LaAsI6 (R3)

LaAsI6 was modelled from YI3 (R-3) by replacing Y by La, then replacing 50% of the La by As in an ordered pattern.

How was it computed?
PBE+D3(BJ): plane-wave DFT (VASP), gave the structure
PBE0: hybrid DFT (PySCF), at the PBE+D3(BJ) geometry
PET-OMat-S+D3(BJ): machine-learned potential, relaxed for itself

Computing times, on virtual CPUs of a shared server
Method | k-points | One run
PBE+D3(BJ) (VASP) | 4×4×4 | not given
r2SCAN+rVV10 (VASP) | 4×4×4 | not given
PBE0 (PySCF) | 2×2×2 | 17 min on 1 CPU
PET-OMat-S+D3(BJ) | n/a | under 1 s on 1 CPU
One run is the wall time to compute the 8-atom cell from scratch, at fixed geometry with those k-points, plus any analysis of its bands, orbitals and charges, which differs between methods.

Spin-orbit coupling is left out of the properties listed below, though the crystal holds I. The formation energy's elemental references include the I2 molecule.

Where are the atoms?
The crystal is trigonal (R3). Its primitive cell in POSCAR format:
LaAsI6
1.0
3.7524 2.1665 6.7146
-3.7524 2.1665 6.7146
0 -4.3329 6.7146
As La I
1 1 6
Direct
0.1649 0.1649 0.1649
0.8394 0.8394 0.8394
0.5478 0.93 0.2744
0.774 0.3934 0.0761
0.0761 0.774 0.3934
0.3934 0.0761 0.774
0.93 0.2744 0.5478
0.2744 0.5478 0.93

What is known of its stability?
At 0 K, PBE+D3(BJ) finds no imaginary vibration at the zone centre. Its PBE+D3(BJ) energy of mixing from LaI3 and AsI3 in the R-3 structure is +16 meV/atom.

What does the calculation predict?
Band gap (eV): PBE+D3(BJ) gives 2.45, PBE0 gives 3.93
Formation energy (eV/atom): PBE+D3(BJ) gives −1.155, PET-OMat-S+D3(BJ) gives −1.163
Volume per atom (Å³): PBE+D3(BJ) gives 40.94, PET-OMat-S+D3(BJ) gives 41.06
Bulk modulus (GPa): PBE+D3(BJ) gives 12, PET-OMat-S+D3(BJ) gives 11

In PBE+D3(BJ) the gap is indirect; the valence edge is mainly I p; the conduction edge is mainly As p and I p. LDA in the program GPAW has no result, as it didn't converge within the allowed steps.